Computed properties of Li6CoPb2 (P-62m)

This crystal was built from Li6CoBi2 (P-62m; itself made from Hf6CoBi2 by substitution) by replacing Bi by Pb.

Structure relaxed by PBEsol in the program VASP. Relaxed separately: the machine-learned potential PET-OMat-S.

Computing times, on virtual CPUs of a shared server
Method | k-points | Work | Runs | Total CPU time
PBEsol (VASP) | 4×4×10 | 6 cells of 9 atoms, relaxed | 50 | 2.6 h
PET-OMat-S | n/a | 6 cells of 9 atoms, relaxed, some with phonons and elastic constants | 145 | 0.9 min
This crystal was computed as one of a series. A total includes any relaxation, mostly from another method's geometry, and further runs for band edges, spin states, other properties or references, whose cells and meshes can differ.

A machine-learned potential finds that this structure, once disturbed, distorts and gains at least 68 meV per atom. The density of states is a broadened average over interpolated bands, and can be 20% or more from the value at the Fermi level itself. The spins were started parallel, and another order may lie lower.

The crystal is hexagonal (P-62m). Its primitive cell in extended XYZ format, in Å:
9
Lattice="7.9751 0 0 -3.9876 6.9067 0 0 0 2.9377" pbc="T T T"
Li 5.239 0 1.469
Li 1.368 2.37 1.469
Li -2.619 4.537 1.469
Li 2.203 0 0
Li 2.886 4.999 0
Li -1.102 1.908 0
Co 0 0 1.469
Pb 0 4.604 0
Pb 3.988 2.302 0

Property | PBEsol | PET-OMat-S
Formation energy (eV/atom) | 0.016 | −0.013
Spin moment per atom (μB) | 0.09 | n/a
Volume per atom (Å³) | 17.98 | 18.75
Bulk modulus (GPa) | n/a | 33
Density of states at E_F (states/eV per atom) | 0.66 | n/a

It has no band gap in PBEsol, and the states at the Fermi level are mainly Co d.

At 0 K, PET-OMat-S finds it unstable, with imaginary vibration at the zone centre (down to 54i cm⁻¹).